Relaxed structures: CsCdCl3

In CsCdCl3, one Cd atom in 8 was replaced by Sb or Pb. All runs used one cell of 40 atoms, in which the atoms and the lattice relaxed.

Sb substituting for Cd in CsCdCl3 (Pm-3m), 1 in 8, relaxed in r2SCAN (our DFT code):
{"group": "Pm-3m", "cell": {"a": 10.614}, "sites": [["Cd", "1b", 0.5, 0.5, 0.5], ["Cd", "3c", 0, 0.5, 0.5], ["Cd", "3d", 0, 0, 0.5], ["Cl", "6e", 0, 0, 0.2484], ["Cl", "6f", 0.2485, 0.5, 0.5], ["Cl", "12h", 0, 0.2477, 0.5], ["Cs", "8g", 0.2556, 0.2556, 0.2556], ["Sb", "1a", 0, 0, 0]]}

Sb substituting for Cd in CsCdCl3 (Pm-3m), 1 in 8, relaxed in PBEsol (our DFT code):
{"group": "Pm-3m", "cell": {"a": 10.507}, "sites": [["Cd", "1b", 0.5, 0.5, 0.5], ["Cd", "3c", 0, 0.5, 0.5], ["Cd", "3d", 0, 0, 0.5], ["Cl", "6e", 0, 0, 0.2488], ["Cl", "6f", 0.2484, 0.5, 0.5], ["Cl", "12h", 0, 0.2477, 0.5], ["Cs", "8g", 0.2563, 0.2563, 0.2563], ["Sb", "1a", 0, 0, 0]]}

Sb substituting for Cd in CsCdCl3 (Pm-3m), 1 in 8, relaxed in r2SCAN+rVV10 (our DFT code):
{"group": "Pm-3m", "cell": {"a": 10.529}, "sites": [["Cd", "1b", 0.5, 0.5, 0.5], ["Cd", "3c", 0, 0.5, 0.5], ["Cd", "3d", 0, 0, 0.5], ["Cl", "6e", 0, 0, 0.2492], ["Cl", "6f", 0.2487, 0.5, 0.5], ["Cl", "12h", 0, 0.2481, 0.5], ["Cs", "8g", 0.2555, 0.2555, 0.2555], ["Sb", "1a", 0, 0, 0]]}

Sb substituting for Cd in CsCdCl3 (Pm-3m), 1 in 8, relaxed in HSE06 (our DFT code):
{"group": "Pm-3m", "cell": {"a": 10.671}, "sites": [["Cd", "1b", 0.5, 0.5, 0.5], ["Cd", "3c", 0, 0.5, 0.5], ["Cd", "3d", 0, 0, 0.5], ["Cl", "6e", 0, 0, 0.2469], ["Cl", "6f", 0.2482, 0.5, 0.5], ["Cl", "12h", 0, 0.247, 0.5], ["Cs", "8g", 0.2559, 0.2559, 0.2559], ["Sb", "1a", 0, 0, 0]]}

Sb substituting for Cd in CsCdCl3 (Pm-3m), 1 in 8, relaxed in LDA (CP2K):
{"group": "Pm-3m", "cell": {"a": 10.402}, "sites": [["Cd", "1b", 0.5, 0.5, 0.5], ["Cd", "3c", 0, 0.5, 0.5], ["Cd", "3d", 0, 0, 0.5], ["Cl", "6e", 0, 0, 0.2496], ["Cl", "6f", 0.2487, 0.5, 0.5], ["Cl", "12h", 0, 0.248, 0.5], ["Cs", "8g", 0.2561, 0.2561, 0.2561], ["Sb", "1a", 0, 0, 0]]}

Pb substituting for Cd in CsCdCl3 (Pm-3m), 1 in 8, relaxed in r2SCAN (our DFT code):
{"group": "Pm-3m", "cell": {"a": 10.622}, "sites": [["Cd", "1b", 0.5, 0.5, 0.5], ["Cd", "3c", 0, 0.5, 0.5], ["Cd", "3d", 0, 0, 0.5], ["Cl", "6e", 0, 0, 0.2624], ["Cl", "6f", 0.2514, 0.5, 0.5], ["Cl", "12h", 0, 0.2524, 0.5], ["Cs", "8g", 0.2542, 0.2542, 0.2542], ["Pb", "1a", 0, 0, 0]]}

Pb substituting for Cd in CsCdCl3 (Pm-3m), 1 in 8, relaxed in PBEsol (our DFT code):
{"group": "Pm-3m", "cell": {"a": 10.512}, "sites": [["Cd", "1b", 0.5, 0.5, 0.5], ["Cd", "3c", 0, 0.5, 0.5], ["Cd", "3d", 0, 0, 0.5], ["Cl", "6e", 0, 0, 0.2621], ["Cl", "6f", 0.2514, 0.5, 0.5], ["Cl", "12h", 0, 0.2525, 0.5], ["Cs", "8g", 0.2548, 0.2548, 0.2548], ["Pb", "1a", 0, 0, 0]]}

Pb substituting for Cd in CsCdCl3 (Pm-3m), 1 in 8, relaxed in r2SCAN+rVV10 (our DFT code):
{"group": "Pm-3m", "cell": {"a": 10.538}, "sites": [["Cd", "1b", 0.5, 0.5, 0.5], ["Cd", "3c", 0, 0.5, 0.5], ["Cd", "3d", 0, 0, 0.5], ["Cl", "6e", 0, 0, 0.262], ["Cl", "6f", 0.2512, 0.5, 0.5], ["Cl", "12h", 0, 0.2523, 0.5], ["Cs", "8g", 0.2539, 0.2539, 0.2539], ["Pb", "1a", 0, 0, 0]]}

Pb substituting for Cd in CsCdCl3 (Pm-3m), 1 in 8, relaxed in HSE06 (our DFT code):
{"group": "Pm-3m", "cell": {"a": 10.677}, "sites": [["Cd", "1b", 0.5, 0.5, 0.5], ["Cd", "3c", 0, 0.5, 0.5], ["Cd", "3d", 0, 0, 0.5], ["Cl", "6e", 0, 0, 0.2627], ["Cl", "6f", 0.2517, 0.5, 0.5], ["Cl", "12h", 0, 0.2528, 0.5], ["Cs", "8g", 0.2548, 0.2548, 0.2548], ["Pb", "1a", 0, 0, 0]]}

Pb substituting for Cd in CsCdCl3 (Pm-3m), 1 in 8, relaxed in LDA (CP2K):
{"group": "Pm-3m", "cell": {"a": 10.393}, "sites": [["Cd", "1b", 0.5, 0.5, 0.5], ["Cd", "3c", 0, 0.5, 0.5], ["Cd", "3d", 0, 0, 0.5], ["Cl", "6e", 0, 0, 0.2598], ["Cl", "6f", 0.251, 0.5, 0.5], ["Cl", "12h", 0, 0.2518, 0.5], ["Cs", "8g", 0.2539, 0.2539, 0.2539], ["Pb", "1a", 0, 0, 0]]}
